Monoclinic RbMnSn3O8 from first principles

The starting structure is that of KMnSn3O8 (Cm), with K replaced by Rb.

Method
VASP relaxed the atoms and the lattice in PBE+U, with PBE PAW potentials (O, Mn_pv, Rb_sv, Sn_d), a 520 eV cutoff, Gaussian smearing of 0.05 eV, U = 3.9 eV on Mn d and 7×7×7 k-points along the computed cell's own vectors. r2SCAN was run once at that geometry, with no U, from the same starting spins. The spins are collinear and spin–orbit coupling is left out, so no moment has an orbital part. An atom's moment is the part within a sphere round it, so the atoms' moments needn't add up to the cell's. In a test, such moments on V to Ni lay typically 0.2 to 0.4 μB from measured ordered moments. In a test, a search of spin orders like the one below ended with antiparallel spins for three in four known antiferromagnets, and with parallel ones for seven in eight ferromagnets.

Computing times, on virtual CPUs of a shared Intel Xeon server
Method | k-points | Work | Runs | Total CPU time
PBE+U (VASP) | 7×7×7 | 1 cell of 13 atoms, relaxed | 8 | 8.6 h
r2SCAN (VASP) | 7×7×7 | 1 cell of 13 atoms, fixed geometry | 1 | 98 min
A total includes any relaxation, mostly from another method's geometry, and further runs for band edges, spin states, other properties or references, whose cells and meshes can differ.

A machine-learned potential finds that the relaxed structure, once disturbed, distorts and gains about 13 meV per atom or more. In a metal, r2SCAN tends to overstate moments. The PBE+U formation energy is against the pure elements, each relaxed by the same method but with no U on Mn. It includes the fitted corrections of Wang et al. (2021) that the Materials Project uses: −0.687 eV for each O and −1.668 eV for each Mn. In a test on known compounds, such values lay typically 0.05 eV per atom from measured enthalpies, and over 0.18 in one case of ten. It doesn't show whether the crystal is stable against other compounds.

Structure
The crystal is monoclinic (Cm). Its 13-atom cell in JSON:
{"lattice_angstrom": [[0.0, -3.2622, 0.0], [-7.3893, 1.6311, -0.0108], [-0.1038, 1.6311, -7.5013]], "species": ["O", "O", "O", "O", "O", "O", "O", "O", "Mn", "Rb", "Sn", "Sn", "Sn"], "fractional": [[0.1635, 0.6973, 0.6297], [0.8262, 0.2881, 0.3644], [0.4583, 0.6212, 0.2953], [0.5445, 0.3813, 0.7078], [0.1995, 0.3617, 0.0373], [0.801, 0.6531, 0.949], [0.8472, 0.0473, 0.6471], [0.1578, 0.9493, 0.3664], [0.1669, 0.5153, 0.8185], [0.4947, 0.9923, 0.997], [0.831, 0.4912, 0.1708], [0.6522, 0.8084, 0.4959], [0.3572, 0.1937, 0.5207]]}

Spin moments in μB, in the same order of atoms:
PBE+U: −0.03 0.00 0.00 0.03 −0.06 0.01 0.00 −0.01 3.90 0.00 0.01 0.01 0.02
r2SCAN: −0.01 0.01 0.01 0.02 −0.04 0.02 0.01 0.00 3.79 0.00 0.01 0.01 0.02

Results
Net spin moment of the 13-atom cell: PBE+U gives 4.00 μB, r2SCAN gives 3.99 μB
Formation energy: PBE+U gives −2.064 eV/atom
Volume: PBE+U gives 13.91 Å³ per atom

In PBE+U the state given has parallel spins, and no gap or one of under 0.1 eV. Its spins started with sizes of 5 μB on Mn. The crystal was first relaxed from a start with parallel spins, and two other patterns of signs were then tried at that geometry. The first state is the one given. The nearest other had antiparallel spins that cancel, and lay within 1 meV per atom of Mn of it, above or below. So small a difference leaves the true order open. The relaxation kept the symmetry of the atoms and their starting spins. Any distortions of under 0.02 Å were then averaged out.